Crystal record: HfCuNiAl (F-43m)

HfCuNiAl was built from HfPdNiAl (F-43m) by replacing Pd by Cu.

r2SCAN: meta-GGA DFT (our DFT code), gave the structure
PBEsol: plane-wave DFT (our DFT code), relaxed for itself

Computing times, on virtual CPUs of a shared AMD EPYC server
Method | k-points | One run
r2SCAN (our DFT code) | 11×11×11 | 28 s on 1 CPU
PBEsol (our DFT code) | 11×11×11 | 19 s on 1 CPU
MS-PBEl (VASP) | 11×11×11 | not given
TPSS (VASP) | 11×11×11 | not given
HSE06 (our DFT code) | 9×9×9 | 42 s on 4 CPUs
RPA@r2SCAN (VASP) | n/a | not given
One run is the wall time to compute the 4-atom cell from scratch, at fixed geometry with those k-points, plus any analysis of its bands, orbitals and charges, which differs between methods. The RPA's time for a cell covers about twenty starts of its program, on the primitive cell and several k-meshes, which count as one run.

The properties listed below are for a state with no moment on Ni. The plasma energy is the unscreened one, from the bands' slopes on the Fermi surface, which was sampled on a fine grid of its own, and not on the k-mesh. It is not the plasmon's energy, which is shifted by transitions between bands. Among metals that have been measured, Drude fits to optical data mostly come within 10% of such values for simple and noble metals. They are up to about 40% lower for transition metals and their compounds, and lower still for strongly correlated ones. Spin-orbit coupling can matter with Hf: in tests on metals with 5d elements, it lowered the plasma energy by 5% typically and 17% at most. The resistivity is only the part that phonons cause in a perfect, ordered crystal, by the Boltzmann equation with harmonic phonons and no thermal expansion. In tests, half of 74 compounds measured 1.1 to 2 times r2SCAN's value, or 1.2 to 2.1 times PBEsol's, in part from their defects. A quarter measured more, carbides often several times as much, and a few about a third less than was computed. Spin-orbit coupling is left out, and can matter with Hf: in tests with Ta, W, Re, Ir and Pt, leaving it out put the resistivity 4 to 36% low.

Property | r2SCAN | PBEsol
Formation energy (eV/atom) | −0.513 | −0.505
Volume per atom (Å³) | 14.17 | 14.02
Resistivity from phonons at 300 K (mean over directions), in μΩ cm | 29.1 | 28.9
Drude plasma energy (mean over directions), in eV | 3.89 | 3.91

It has no band gap in r2SCAN, and the states at the Fermi level are mainly Hf d and Ni d. It has none in HSE06 either.

At 0 K, r2SCAN finds no imaginary vibration in a supercell of 256 atoms, though the machine-learned potential SevenNet-l3i5 finds it unstable, with imaginary vibration in a supercell of 32 atoms (down to 44i cm⁻¹). The RPA's numerical error is about 5 meV per atom in a crystal with a clear gap and 15 in one without, or at times three times that, so it doesn't resolve smaller differences. Its formation energies count from magnetic elements whose own energies can be 0.1 to 0.2 eV per atom off. In RPA@r2SCAN (VASP), at the r2SCAN geometry, this crystal's formation energy from the elements is −0.480 eV/atom.

Cubic, F-43m (No. 216), with a = 6.097 Å
Al 4b (0, 0, 1/2)
Ni 4c (1/4, 1/4, 1/4)
Cu 4d (1/4, 1/4, 3/4)
Hf 4a (0, 0, 0)